Mg2TiVIr2Zn2 (Pmn21)

This crystal was built from MgTiIrZn (F-43m) by making a 2 + 2 superlattice of Ti and V (110) planes.

We optimised the atoms and lattice with plane-wave r2SCAN in VASP, keeping the symmetry. For comparison we relaxed it with PBEsol (VASP), the machine-learned potential SevenNet-0 and SG4 (VASP).

Computing times, on virtual CPUs of a shared AMD EPYC server
Method | k-points | One run
r2SCAN (VASP) | 8×6×4 | 3.8 min on 16 CPUs
PBEsol (VASP) | 8×6×4 | 3.8 min on 4 CPUs
SG4 (VASP) | 8×6×4 | 2.7 min on 6 CPUs
SevenNet-0 | n/a | under 1 s on 1 CPU
One run is the wall time to compute the 16-atom cell from scratch, at fixed geometry with those k-points, plus any analysis of its bands, orbitals and charges, which differs between methods.

Optical values are for the mean permittivity over polarisations, from direct transitions, broadened by 0.1 eV or more, and lack excitons, local fields and phonons. They have a k-mesh of their own (12×8×6), which can leave them a few per cent off. Free electrons have Gaussian fillings of 0.2 eV here, and an assumed damping of 0.1 eV. In tests on known metals, the reflectance of orange or red light was typically 5 points off, but up to 30 in coloured ones such as copper and gold. In tests on known crystals, the index and extinction at 193 nm were typically 0.1 off, and at times 0.6. SG4 is a GGA for solids, built on the semiclassical atom's expansion to fourth order.

The crystal is orthorhombic (Pmn21). Its primitive cell in POSCAR format:
Mg2TiVIr2Zn2
1.0
0 -4.3633 0
-6.1664 0 0
0 0 -8.7351
Mg V Ti Zn Ir
4 2 2 4 4
Direct
0 0.9976 0.0013
0 0.0019 0.4968
0.5 0.5019 0.2532
0.5 0.4976 0.7487
0 0.4998 0.9967
0.5 0.9998 0.7533
0 0.5005 0.5007
0.5 0.0005 0.2493
0.5 0.2574 0.9987
0.5 0.2426 0.5051
0 0.7426 0.2449
0 0.7574 0.7513
0.5 0.7431 0.9943
0.5 0.7571 0.5073
0 0.2571 0.2427
0 0.2431 0.7557

At 0 K, LDA in our DFT code finds no imaginary vibration at the zone centre.

Property | r2SCAN | PBEsol | SevenNet-0 | SG4
Formation energy (eV/atom) | −0.418 | −0.333 | −0.355 | −0.314
Volume per atom (Å³) | 14.69 | 14.50 | 15.19 | 14.51
Reflectance at 589 nm (%) | 61.5 | 59.3 | n/a | 59.3
Refractive index at 589 nm | 3.13 | 2.81 | n/a | 2.84
Extinction coefficient at 193 nm | 2.05 | 1.99 | n/a | 1.98
Bulk modulus (GPa) | n/a | n/a | 123 | n/a

It has no band gap in r2SCAN, and the states at the Fermi level are mainly V d, Ti d and Ir d. LDA in our DFT code disagrees on the bulk modulus, giving 167 GPa.